Relaxed structures: SnGe2O6

In SnGe2O6, every Ge atom was replaced by Si, Ti or Hf. Each began in the structure of SnGe2O6, and the atoms and the lattice relaxed within its symmetry.

SnGe2O6 (C2), relaxed in rSCAN (VASP):
{"group": "C2", "cell": {"a": 9.144, "b": 4.933, "c": 5.851, "beta": 90.11}, "sites": [["Ge", "4c", 0.2243, 0.2224, 0.1589], ["O", "4c", 0.0519, 0.3304, 0.2422], ["O", "4c", 0.1557, 0.7917, 0.6153], ["O", "4c", 0.2152, 0.8753, 0.0958], ["Sn", "2b", 0, 0.5604, 0.5]]}

SnSi2O6 (C2), relaxed in PBEsol (ABINIT):
{"group": "C2", "cell": {"a": 9.201, "b": 4.864, "c": 5.682, "beta": 90.77}, "sites": [["O", "4c", 0.0706, 0.3133, 0.2477], ["O", "4c", 0.1506, 0.7792, 0.6338], ["O", "4c", 0.2266, 0.907, 0.0762], ["Si", "4c", 0.2303, 0.2283, 0.1562], ["Sn", "2b", 0, 0.5443, 0.5]]}

SnSi2O6 (C2), relaxed in rSCAN (VASP):
{"group": "C2", "cell": {"a": 9.214, "b": 4.828, "c": 5.654, "beta": 90.55}, "sites": [["O", "4c", 0.0727, 0.3152, 0.2501], ["O", "4c", 0.1499, 0.7794, 0.6367], ["O", "4c", 0.2272, 0.9042, 0.0781], ["Si", "4c", 0.2305, 0.2272, 0.1562], ["Sn", "2b", 0, 0.5481, 0.5]]}

Ti2SnO6 (C2), relaxed in PBEsol (ABINIT):
{"group": "C2", "cell": {"a": 9.858, "b": 5.564, "c": 6.165, "beta": 90.81}, "sites": [["O", "4c", 0.071, 0.3336, 0.2687], ["O", "4c", 0.144, 0.7336, 0.6216], ["O", "4c", 0.2151, 0.9343, 0.0497], ["Sn", "2b", 0, 0.5335, 0.5], ["Ti", "4c", 0.2307, 0.2318, 0.1628]]}

Ti2SnO6 (C2), relaxed in rSCAN (VASP):
{"group": "C2", "cell": {"a": 9.824, "b": 5.362, "c": 6.043, "beta": 90.99}, "sites": [["O", "4c", 0.0701, 0.6568, 0.7347], ["O", "4c", 0.144, 0.2421, 0.3768], ["O", "4c", 0.2152, 0.1016, 0.9197], ["Sn", "2b", 0, 0.443, 0.5], ["Ti", "4c", 0.2303, 0.778, 0.8365]]}

Hf2SnO6 (C2), relaxed in PBEsol (ABINIT):
{"group": "C2", "cell": {"a": 10.415, "b": 6.057, "c": 6.6, "beta": 91.61}, "sites": [["Hf", "4c", 0.2355, 0.2432, 0.1681], ["O", "4c", 0.0777, 0.3296, 0.2939], ["O", "4c", 0.1327, 0.6935, 0.6264], ["O", "4c", 0.2124, 0.9783, 0.0092], ["Sn", "2b", 0, 0.5106, 0.5]]}

Hf2SnO6 (C2), relaxed in rSCAN (VASP):
{"group": "C2", "cell": {"a": 10.396, "b": 6.057, "c": 6.578, "beta": 91.51}, "sites": [["Hf", "4c", 0.2347, 0.242, 0.1683], ["O", "4c", 0.0767, 0.3333, 0.2932], ["O", "4c", 0.1339, 0.694, 0.6237], ["O", "4c", 0.2115, 0.9738, 0.0129], ["Sn", "2b", 0, 0.5136, 0.5]]}

Ti2SnO6 (C2), held on the lattice of SnGe2O6, relaxed in PBEsol (ABINIT):
{"group": "C2", "cell": {"a": 9.119, "b": 4.942, "c": 5.874, "beta": 90.16}, "sites": [["O", "4c", 0.0391, 0.3383, 0.2421], ["O", "4c", 0.1609, 0.8013, 0.608], ["O", "4c", 0.2103, 0.8573, 0.1021], ["Sn", "2b", 0, 0.5768, 0.5], ["Ti", "4c", 0.2166, 0.2147, 0.1613]]}

Ti2SnO6 (C2), held on the lattice of SnGe2O6, relaxed in rSCAN (VASP):
{"group": "C2", "cell": {"a": 9.131, "b": 4.935, "c": 5.855, "beta": 90.19}, "sites": [["O", "4c", 0.0386, 0.3397, 0.2439], ["O", "4c", 0.161, 0.8021, 0.6075], ["O", "4c", 0.2097, 0.854, 0.1036], ["Sn", "2b", 0, 0.5806, 0.5], ["Ti", "4c", 0.2155, 0.2138, 0.1617]]}
